Relaxed structures: TiB

The amount of Ga in TiB was varied, by putting it in place of one B atom in cells of 32, 16 and 8 atoms. In each cell the atoms and the lattice relaxed.

TiB (Pnma), relaxed in r2SCAN-L (VASP):
{"group": "Pnma", "cell": {"a": 6.105, "b": 3.045, "c": 4.555}, "sites": [["B", "4c", 0.0302, 0.25, 0.5995], ["Ti", "4c", 0.1774, 0.25, 0.1218]]}

TiB (Pnma), relaxed in HSE03 (our DFT code):
{"group": "Pnma", "cell": {"a": 6.079, "b": 3.037, "c": 4.536}, "sites": [["B", "4c", 0.0303, 0.25, 0.6008], ["Ti", "4c", 0.1779, 0.25, 0.1228]]}

Ga substituting for B in TiB (Pnma), 6.25% Ga, relaxed in r2SCAN (our DFT code):
32
Lattice="-6.1598 0 -4.5865 6.1726 0 -4.6036 0.0064 -6.174 -4.595" pbc="T T T"
Ga 0.271 -5.402 -10.884
B 3.278 -5.402 -9.659
Ti -1.147 -3.775 -9.724
B -2.88 -5.402 -9.642
Ti -5.044 -5.402 -8.666
B -3.266 -3.862 -8.726
B 2.916 -3.866 -8.747
Ti 1.103 -2.346 -8.639
Ti 1.168 -5.402 -8.521
Ti -1.974 -5.402 -7.459
Ti 4.152 -5.402 -7.482
B 5.957 -3.731 -7.455
Ti -1.977 -2.329 -7.452
Ti 4.189 -2.302 -7.461
B -0.21 -0.899 -7.447
B -0.174 -3.878 -7.337
B 0.186 -2.338 -6.451
B 0.18 -5.402 -6.42
Ti -4.087 -3.754 -6.353
Ti 2.079 -0.877 -6.361
Ti 1.993 -3.856 -6.324
Ti -4.173 -0.774 -6.316
Ti -1.094 -3.862 -5.155
Ti 5.072 -0.768 -5.163
Ti -1.153 -0.856 -5.129
B -2.898 -2.317 -5.034
B 3.268 -2.314 -5.043
B 2.909 -0.764 -4.152
B -3.272 -0.769 -4.131
Ti 1.097 -2.285 -4.044
B -0.18 -0.752 -2.742
B 0.18 -2.292 -1.856

Ga substituting for B in TiB (Pnma), 6.25% Ga, relaxed in PBEsol (our DFT code):
32
Lattice="-6.1143 0 -4.5565 6.1271 0 -4.5736 0.0064 -6.1434 -4.565" pbc="T T T"
Ga 0.272 -5.375 -10.808
Ti -1.135 -3.753 -9.657
B -2.857 -5.375 -9.583
B 3.251 -5.375 -9.6
B -3.242 -3.842 -8.668
B 2.894 -3.847 -8.688
Ti -5.009 -5.375 -8.612
Ti 1.094 -2.336 -8.586
Ti 1.159 -5.375 -8.463
Ti -1.961 -5.375 -7.41
Ti 4.121 -5.375 -7.433
B 5.912 -3.714 -7.41
Ti -1.964 -2.318 -7.402
Ti 4.156 -2.289 -7.41
B -0.209 -0.894 -7.402
B -0.173 -3.858 -7.291
B 0.178 -5.375 -6.374
B 0.186 -2.326 -6.406
Ti 1.98 -3.838 -6.284
Ti -4.056 -3.733 -6.314
Ti 2.065 -0.874 -6.323
Ti -4.141 -0.77 -6.276
Ti -1.086 -3.843 -5.12
Ti -1.142 -0.855 -5.092
Ti 5.035 -0.764 -5.129
B -2.877 -2.305 -5.002
B 3.244 -2.302 -5.01
B -3.249 -0.765 -4.103
B 2.888 -0.761 -4.123
Ti 1.088 -2.271 -4.021
B -0.18 -0.749 -2.726
B 0.18 -2.281 -1.841

Ga substituting for B in TiB (Pnma), 6.25% Ga, relaxed in r2SCAN+rVV10 (our DFT code):
32
Lattice="-6.1486 0 -4.5779 6.1607 0 -4.5939 0.006 -6.1665 -4.5859" pbc="T T T"
Ga 0.271 -5.396 -10.862
Ti -1.143 -3.771 -9.703
B -2.874 -5.396 -9.625
B 3.271 -5.396 -9.641
B -3.261 -3.857 -8.707
B 2.909 -3.861 -8.728
Ti -5.037 -5.396 -8.65
Ti 1.1 -2.343 -8.623
Ti 1.164 -5.396 -8.505
Ti 4.144 -5.396 -7.466
Ti -1.972 -5.396 -7.444
B 5.944 -3.728 -7.441
Ti -1.975 -2.326 -7.437
Ti 4.179 -2.299 -7.445
B -0.21 -0.897 -7.433
B -0.175 -3.873 -7.325
B 0.18 -5.396 -6.405
B 0.186 -2.335 -6.436
Ti 1.99 -3.851 -6.312
Ti -4.08 -3.749 -6.341
Ti 2.074 -0.875 -6.349
Ti -4.165 -0.774 -6.304
Ti 5.063 -0.767 -5.152
Ti -1.092 -3.858 -5.144
Ti -1.149 -0.854 -5.117
B -2.892 -2.314 -5.027
B 3.263 -2.311 -5.035
B -3.267 -0.768 -4.121
B 2.903 -0.763 -4.142
Ti 1.094 -2.282 -4.037
B -0.181 -0.752 -2.739
B 0.18 -2.29 -1.85

Ga substituting for B in TiB (Pnma), 6.25% Ga, relaxed in HSE06 (our DFT code):
32
Lattice="-6.1341 0 -4.5647 6.1456 0 -4.5799 0.0057 -6.1499 -4.5723" pbc="T T T"
Ga 0.274 -5.381 -10.825
Ti -1.147 -3.762 -9.677
B -2.867 -5.381 -9.601
B 3.265 -5.381 -9.616
B 2.9 -3.854 -8.696
B -3.254 -3.85 -8.677
Ti -5.021 -5.381 -8.624
Ti 1.097 -2.336 -8.595
Ti 1.165 -5.381 -8.476
Ti -1.965 -5.381 -7.424
Ti 4.135 -5.381 -7.447
B 5.927 -3.717 -7.425
Ti -1.968 -2.318 -7.415
Ti 4.172 -2.294 -7.423
B -0.213 -0.895 -7.418
B -0.177 -3.863 -7.307
B 0.182 -5.381 -6.382
B 0.184 -2.327 -6.413
Ti 1.982 -3.833 -6.292
Ti -4.072 -3.731 -6.32
Ti 2.068 -0.881 -6.328
Ti -4.158 -0.78 -6.284
Ti -1.091 -3.848 -5.129
Ti -1.153 -0.85 -5.105
Ti 5.049 -0.764 -5.137
B -2.883 -2.307 -5.017
B 3.257 -2.306 -5.025
B -3.26 -0.763 -4.104
B 2.894 -0.759 -4.124
Ti 1.092 -2.277 -4.022
B -0.183 -0.749 -2.735
B 0.178 -2.285 -1.841

Ga substituting for B in TiB (Pnma), 6.25% Ga, relaxed in HSE03 (our DFT code):
32
Lattice="-6.1374 0 -4.5675 6.1494 0 -4.5835 0.006 -6.1539 -4.5755" pbc="T T T"
Ga 0.273 -5.385 -10.833
Ti -1.147 -3.764 -9.683
B -2.868 -5.385 -9.607
B 3.267 -5.385 -9.622
B -3.255 -3.851 -8.684
B 2.903 -3.855 -8.704
Ti -5.024 -5.385 -8.63
Ti 1.099 -2.338 -8.601
Ti 1.165 -5.385 -8.482
Ti 4.137 -5.385 -7.452
Ti -1.966 -5.385 -7.429
B 5.931 -3.719 -7.431
Ti -1.969 -2.32 -7.421
Ti 4.175 -2.295 -7.429
B -0.212 -0.897 -7.423
B -0.176 -3.865 -7.311
B 0.181 -5.385 -6.387
B 0.185 -2.329 -6.419
Ti 1.983 -3.838 -6.296
Ti -4.073 -3.736 -6.324
Ti 2.07 -0.879 -6.332
Ti -4.16 -0.777 -6.288
Ti -1.091 -3.85 -5.133
Ti -1.153 -0.852 -5.108
Ti 5.052 -0.765 -5.141
B -2.885 -2.309 -5.02
B 3.259 -2.307 -5.027
B -3.261 -0.765 -4.108
B 2.897 -0.76 -4.128
Ti 1.093 -2.278 -4.025
B -0.182 -0.75 -2.735
B 0.179 -2.286 -1.843

Ga substituting for B in TiB (Pnma), 12.5% Ga, relaxed in r2SCAN (our DFT code):
16
Lattice="-0.012 3.1251 4.6327 -0.012 -3.1251 4.6327 6.23 0 -0.016" pbc="T T T"
B 6.001 -0.89 1.749
Ti 4.179 0.781 1.734
Ti 2.081 -0.875 2.858
Ga 0.239 0.781 2.93
Ti 5.046 -0.887 4.084
B 3.298 0.781 4.149
Ti 5.046 2.45 4.084
B 3.268 -2.344 4.202
Ti 1.1 -2.344 5.148
B 2.912 -0.777 5.08
B 2.912 2.34 5.08
Ti 1.163 0.781 5.29
Ti 4.203 0.781 6.349
B 5.989 -0.673 6.382
B 0.141 0.781 7.385
Ti 2.069 -0.687 7.491

Ga substituting for B in TiB (Pnma), 12.5% Ga, relaxed in PBEsol (our DFT code):
16
Lattice="-0.0117 3.109 4.6028 -0.0117 -3.109 4.6028 6.1836 0 -0.0155" pbc="T T T"
B 5.955 -0.884 1.735
Ti 4.146 0.777 1.723
Ti 2.068 -0.873 2.838
Ga 0.24 0.777 2.916
Ti 5.01 -0.883 4.061
B 3.272 0.777 4.118
Ti 5.01 2.438 4.061
B 3.243 -2.332 4.175
B 2.89 -0.772 5.048
B 2.89 2.327 5.048
Ti 1.089 -2.332 5.112
Ti 1.154 0.777 5.257
B 5.943 -0.671 6.338
Ti 4.172 0.777 6.308
B 0.143 0.777 7.342
Ti 2.056 -0.682 7.441

Ga substituting for B in TiB (Pnma), 12.5% Ga, relaxed in r2SCAN+rVV10 (our DFT code):
16
Lattice="-0.0116 3.1209 4.6231 -0.0116 -3.1209 4.6231 6.218 0 -0.0154" pbc="T T T"
B 5.988 -0.888 1.745
Ti 4.171 0.78 1.732
Ti 2.077 -0.873 2.852
Ga 0.239 0.78 2.925
Ti 5.038 -0.885 4.077
B 3.293 0.78 4.138
Ti 5.038 2.446 4.077
B 3.263 -2.341 4.19
Ti 1.097 -2.341 5.137
B 2.906 -0.777 5.072
B 2.906 2.337 5.072
Ti 1.161 0.78 5.278
Ti 4.195 0.78 6.337
B 5.977 -0.673 6.368
B 0.143 0.78 7.373
Ti 2.066 -0.687 7.475

Ga substituting for B in TiB (Pnma), 12.5% Ga, relaxed in HSE06 (our DFT code):
16
Lattice="-0.0111 3.1128 4.6116 -0.0111 -3.1128 4.6116 6.206 0 -0.0147" pbc="T T T"
B 5.975 -0.887 1.735
Ti 4.163 0.778 1.727
Ti 2.072 -0.881 2.847
Ga 0.241 0.778 2.923
Ti 5.026 -0.892 4.066
B 3.289 0.778 4.122
Ti 5.026 2.448 4.066
B 3.26 -2.335 4.178
Ti 1.099 -2.335 5.124
B 2.901 -0.775 5.065
B 2.901 2.331 5.065
Ti 1.162 0.778 5.271
B 5.964 -0.669 6.347
Ti 4.19 0.778 6.319
B 0.141 0.778 7.354
Ti 2.061 -0.676 7.459

Ga substituting for B in TiB (Pnma), 12.5% Ga, relaxed in HSE03 (our DFT code):
16
Lattice="-0.0113 3.1151 4.6147 -0.0113 -3.1151 4.6147 6.2095 0 -0.015" pbc="T T T"
B 5.978 -0.888 1.736
Ti 4.165 0.779 1.727
Ti 2.074 -0.88 2.849
Ga 0.241 0.779 2.924
Ti 5.028 -0.89 4.069
B 3.29 0.779 4.126
Ti 5.028 2.448 4.069
B 3.261 -2.336 4.182
Ti 1.1 -2.336 5.127
B 2.903 -0.775 5.067
B 2.903 2.333 5.067
Ti 1.161 0.779 5.274
Ti 4.192 0.779 6.322
B 5.967 -0.669 6.351
B 0.141 0.779 7.359
Ti 2.063 -0.678 7.464

Ga substituting for B in TiB (Pnma), 25% Ga, relaxed in r2SCAN (our DFT code):
8
Lattice="0 3.1525 0 -0.031 0 4.7402 6.4044 0 -0.0411" pbc="T T T"
B 2.992 2.364 0.452
Ti 1.203 0.788 0.621
B 6.11 2.364 1.601
Ti 4.31 0.788 1.735
Ti 2.235 2.364 2.901
Ga 0.22 0.788 2.985
Ti 5.077 2.364 4.209
B 3.347 0.788 4.291

Ga substituting for B in TiB (Pnma), 25% Ga, relaxed in PBEsol (our DFT code):
8
Lattice="0 3.135 0 -0.0295 0 4.7113 6.3578 0 -0.0392" pbc="T T T"
B 2.97 2.351 0.451
Ti 1.193 0.784 0.617
B 6.065 2.351 1.592
Ti 4.278 0.784 1.724
Ti 2.223 2.351 2.882
Ga 0.222 0.784 2.971
Ti 5.042 2.351 4.188
B 3.32 0.784 4.263

Ga substituting for B in TiB (Pnma), 25% Ga, relaxed in r2SCAN+rVV10 (our DFT code):
8
Lattice="0 3.1483 0 -0.0308 0 4.7294 6.3906 0 -0.0408" pbc="T T T"
B 2.984 2.361 0.453
Ti 1.2 0.787 0.62
B 6.097 2.361 1.599
Ti 4.3 0.787 1.733
Ti 2.229 2.361 2.893
Ga 0.22 0.787 2.98
Ti 5.068 2.361 4.199
B 3.341 0.787 4.278

Ga substituting for B in TiB (Pnma), 25% Ga, relaxed in r2SCAN-L (VASP):
8
Lattice="0 3.1477 0 -0.0339 0 4.7432 6.4178 0 -0.0449" pbc="T T T"
B 2.995 2.361 0.451
Ti 1.206 0.787 0.621
B 6.121 2.361 1.589
Ti 4.318 0.787 1.738
Ti 2.246 2.361 2.897
Ga 0.219 0.787 2.988
Ti 5.08 2.361 4.212
B 3.35 0.787 4.297

Ga substituting for B in TiB (Pnma), 25% Ga, relaxed in HSE06 (our DFT code):
8
Lattice="0 3.1406 0 -0.0314 0 4.7253 6.3796 0 -0.0417" pbc="T T T"
B 2.981 2.355 0.46
Ti 1.198 0.785 0.624
B 6.084 2.355 1.586
Ti 4.295 0.785 1.728
Ti 2.229 2.355 2.891
Ga 0.219 0.785 2.981
Ti 5.053 2.355 4.196
B 3.335 0.785 4.269

Ga substituting for B in TiB (Pnma), 25% Ga, relaxed in HSE03 (our DFT code):
8
Lattice="0 3.1421 0 -0.0316 0 4.7293 6.3852 0 -0.042" pbc="T T T"
B 2.983 2.357 0.459
Ti 1.2 0.786 0.624
B 6.089 2.357 1.586
Ti 4.299 0.786 1.729
Ti 2.232 2.357 2.894
Ga 0.219 0.786 2.983
Ti 5.056 2.357 4.201
B 3.337 0.786 4.274
